Computed properties of InScPI (P-6m2)

This crystal was modelled from InGaAsI (P-6m2; itself made from GaSe by substitution) by replacing Ga by Sc, then replacing As by P.

How was it computed?
rev-vdW-DF2: plane-wave DFT (VASP), gave the structure

Computing times, on virtual CPUs of a shared server
Method | k-points | One run
rev-vdW-DF2 (VASP) | 12×12×2 | 2.3 min on 8 CPUs
One run is the wall time to compute the 8-atom cell from scratch, at fixed geometry with those k-points, plus any analysis of its bands, orbitals and charges, which differs between methods.

A machine-learned potential finds that this structure, once disturbed, distorts and gains at least 119 meV per atom. The density of states is a broadened average over interpolated bands, and can be 20% or more from the value at the Fermi level itself. The formation energy's elemental references include the I2 molecule and orthorhombic P.

Where are the atoms?
data_InScPI
_symmetry_space_group_name_H-M 'P-6m2'
_symmetry_Int_Tables_number 187
_cell_length_a 3.927
_cell_length_b 3.927
_cell_length_c 18.509
_cell_angle_alpha 90
_cell_angle_beta 90
_cell_angle_gamma 120
loop_
_atom_site_label
_atom_site_fract_x
_atom_site_fract_y
_atom_site_fract_z
Sc1 0 0 0.1232
P1 0.6667 0.3333 0.0586
In1 0.6667 0.3333 0.4193
I1 0.3333 0.6667 0.2305

What does the calculation predict?
Formation energy (eV/atom): rev-vdW-DF2 gives −0.749
Volume per atom (Å³): rev-vdW-DF2 gives 30.90
Density of states at E_F (states/eV per atom): rev-vdW-DF2 gives 0.35

It has no band gap in rev-vdW-DF2, and the states at the Fermi level are mainly In p and Sc d.